Relaxed structures: In2AsSb

In In2AsSb, a fraction x of the As atoms was replaced by N. Every composition used one cell of 8 atoms with 2 of these sites, and the atoms and the lattice relaxed.

In2AsSb (Pmc21), relaxed in N12 (VASP):
{"group": "Pmc2_1", "cell": {"a": 4.448, "b": 7.706, "c": 7.314}, "sites": [["As", "2b", 0.5, 0.1627, 0.1248], ["In", "2a", 0, 0.3201, 0.0114], ["In", "2b", 0.5, 0.1538, 0.4872], ["Sb", "2a", 0, 0.3303, 0.6256]]}

In4AsNSb2 (Pm), relaxed in PBEsol (VASP):
{"group": "Pm", "cell": {"a": 6.974, "b": 4.192, "c": 7.446, "beta": 90.6}, "sites": [["As", "1b", 0.6313, 0.5, 0.1385], ["In", "1a", 0.0325, 0, 0.7243], ["In", "1a", 0.5279, 0, 0.32], ["In", "1b", 0.009, 0.5, 0.114], ["In", "1b", 0.4279, 0.5, 0.8408], ["N", "1b", 0.1173, 0.5, 0.8396], ["Sb", "1a", 0.1277, 0, 0.3423], ["Sb", "1a", 0.6244, 0, 0.6806]]}

In4AsNSb2 (Pm), relaxed in N12 (VASP):
{"group": "Pm", "cell": {"a": 6.962, "b": 4.205, "c": 7.454, "beta": 90.55}, "sites": [["As", "1b", 0.6304, 0.5, 0.1403], ["In", "1a", 0.0324, 0, 0.7231], ["In", "1a", 0.5269, 0, 0.3188], ["In", "1b", 0.0078, 0.5, 0.1144], ["In", "1b", 0.431, 0.5, 0.8416], ["N", "1b", 0.1196, 0.5, 0.8418], ["Sb", "1a", 0.127, 0, 0.3408], ["Sb", "1a", 0.6229, 0, 0.6794]]}

In2NSb (Pmc21), relaxed in r2SCAN (VASP):
{"group": "Pmc2_1", "cell": {"a": 4.005, "b": 7.158, "c": 6.66}, "sites": [["In", "2a", 0, 0.2766, 0.0485], ["In", "2b", 0.5, 0.1152, 0.4497], ["N", "2b", 0.5, 0.1446, 0.1231], ["Sb", "2a", 0, 0.331, 0.6276]]}

In2NSb (Pmc21), relaxed in PBEsol (VASP):
{"group": "Pmc2_1", "cell": {"a": 3.872, "b": 7.267, "c": 6.674}, "sites": [["In", "2a", 0, 0.2757, 0.0482], ["In", "2b", 0.5, 0.1118, 0.448], ["N", "2b", 0.5, 0.1407, 0.1239], ["Sb", "2a", 0, 0.3378, 0.6289]]}

In2NSb (Pmc21), relaxed in N12 (VASP):
{"group": "Pmc2_1", "cell": {"a": 3.857, "b": 7.305, "c": 6.652}, "sites": [["In", "2a", 0, 0.2731, 0.0477], ["In", "2b", 0.5, 0.1133, 0.4491], ["N", "2b", 0.5, 0.1381, 0.1239], ["Sb", "2a", 0, 0.3408, 0.6283]]}
